Relaxed structures: Mg5In2

Biaxial strain was applied to Mg5In2 in the (100) plane. Positive strain is tensile. Indices refer to the conventional cell of the ordered crystal (C2/m). The atoms and the rest of the lattice relaxed, so that the only stress is the imposed one.

Mg5In2 (C2/m), relaxed in PBEsol (VASP):
{"group": "C2/m", "cell": {"a": 15.762, "b": 6.151, "c": 7.347, "beta": 117.08}, "sites": [["In", "4i", 0.1213, 0.5, 0.3535], ["In", "4i", 0.1238, 0, 0.89], ["Mg", "4h", 0, 0.2493, 0.5], ["Mg", "4i", 0.0854, 0, 0.245], ["Mg", "4i", 0.088, 0.5, 0.9254], ["Mg", "8j", 0.2329, 0.2507, 0.7295]]}

Mg5In2 (C2/m), +1% biaxial strain in the (100) plane, relaxed in PBEsol (VASP):
{"group": "C2/m", "cell": {"a": 15.678, "b": 6.213, "c": 7.419, "beta": 117.48}, "sites": [["In", "4i", 0.1209, 0.5, 0.3521], ["In", "4i", 0.1247, 0, 0.8913], ["Mg", "4h", 0, 0.249, 0.5], ["Mg", "4i", 0.0859, 0, 0.2458], ["Mg", "4i", 0.0896, 0.5, 0.9258], ["Mg", "8j", 0.2323, 0.2508, 0.7275]]}

Mg5In2 (C2/m), +2% biaxial strain in the (100) plane, relaxed in PBEsol (VASP):
{"group": "C2/m", "cell": {"a": 15.601, "b": 6.275, "c": 7.492, "beta": 117.96}, "sites": [["In", "4i", 0.1207, 0.5, 0.3511], ["In", "4i", 0.1256, 0, 0.8928], ["Mg", "4h", 0, 0.2488, 0.5], ["Mg", "4i", 0.0867, 0, 0.2474], ["Mg", "4i", 0.0912, 0.5, 0.9261], ["Mg", "8j", 0.2317, 0.2509, 0.726]]}

Mg5In2 (C2/m), +3% biaxial strain in the (100) plane, relaxed in PBEsol (VASP):
{"group": "C2/m", "cell": {"a": 15.549, "b": 6.336, "c": 7.566, "beta": 118.49}, "sites": [["In", "4i", 0.1215, 0.5, 0.3519], ["In", "4i", 0.1257, 0, 0.8937], ["Mg", "4h", 0, 0.2487, 0.5], ["Mg", "4i", 0.0881, 0, 0.2505], ["Mg", "4i", 0.0919, 0.5, 0.9265], ["Mg", "8j", 0.2314, 0.2508, 0.7266]]}

Mg5In2 (C2/m), +3% biaxial strain in the (100) plane, other dimensions held, relaxed in PBEsol (VASP):
{"group": "C2/m", "cell": {"a": 15.863, "b": 6.336, "c": 7.566, "beta": 117.77}, "sites": [["In", "4i", 0.1214, 0.5, 0.3534], ["In", "4i", 0.1247, 0, 0.8911], ["Mg", "4h", 0, 0.249, 0.5], ["Mg", "4i", 0.086, 0, 0.2456], ["Mg", "4i", 0.089, 0.5, 0.9266], ["Mg", "8j", 0.2323, 0.2508, 0.7283]]}
